Crystal record: Mg3Hf2TiPd6 (Cmmm)

This crystal was built from MgHfPd2 (P4/mmm) by replacing 33.3% of the Hf by Ti in an ordered pattern.

Method
Structure relaxed by PBEsol in our DFT code. Relaxed separately: the hybrid HSE06 (our DFT code), the machine-learned potential MACE-MPA-0 and r2SCAN-L (VASP).

Computing times, on virtual CPUs of a shared AMD EPYC server
Method | k-points | One run
PBEsol (our DFT code) | 7×5×7 | 71 s on 1 CPU
r2SCAN-L (VASP) | 7×5×7 | not given
r2SCAN (our DFT code) | 7×5×7 | 73 s on 1 CPU
HSE06 (our DFT code) | 7×5×7 | 83 s on 12 CPUs
HSE12 (our DFT code) | 7×5×7 | 83 s on 12 CPUs
MACE-MPA-0 | n/a | under 1 s on 1 CPU
One run is the wall time to compute the 12-atom cell from scratch, at fixed geometry with those k-points, plus any analysis of its bands, orbitals and charges, which differs between methods.

PBEsol: This metal's shear constants change too much with the k-mesh or smearing to give. HSE06 tends to make a metal's bands too wide and its moments too large, so a GGA is often nearer to measurement. r2SCAN-L is an orbital-free form of r2SCAN, which takes the density's Laplacian in place of the kinetic energy density. The density of states is a broadened average over interpolated bands, and can be 20% or more from the value at the Fermi level itself.

Structure
The crystal is orthorhombic (Cmmm). Its primitive cell in extended XYZ format, in Å:
12
Lattice="-3.1906 -3.1906 0 0 0 -6.5434 6.3745 -3.184 0" pbc="T T T"
Mg 0 0 0
Mg 3.172 -3.172 0
Mg 0.011 -3.202 0
Pd -1.595 -1.595 -4.853
Pd 1.62 -4.81 -4.84
Pd 1.564 -1.564 -4.84
Pd -1.595 -1.595 -1.691
Pd 1.62 -4.81 -1.704
Pd 1.564 -1.564 -1.704
Ti 0 0 -3.272
Hf 3.209 -3.209 -3.272
Hf -0.025 -3.166 -3.272

Properties
Property | PBEsol | HSE06 | MACE-MPA-0 | r2SCAN-L
Formation energy (eV/atom) | −0.662 | −0.789 | −0.695 | −0.626
Volume per atom (Å³) | 16.63 | 17.07 | 17.11 | 17.05
Bulk modulus (GPa) | 100 | n/a | 84 | n/a
Density of states within 0.4 eV of E_F (states/eV per atom) | 0.75 | 0.48 | n/a | 0.73

It has no band gap in PBEsol. It has none in HSE06 or HSE12 either.

Stability
At 0 K, PBEsol finds no imaginary vibration at the zone centre.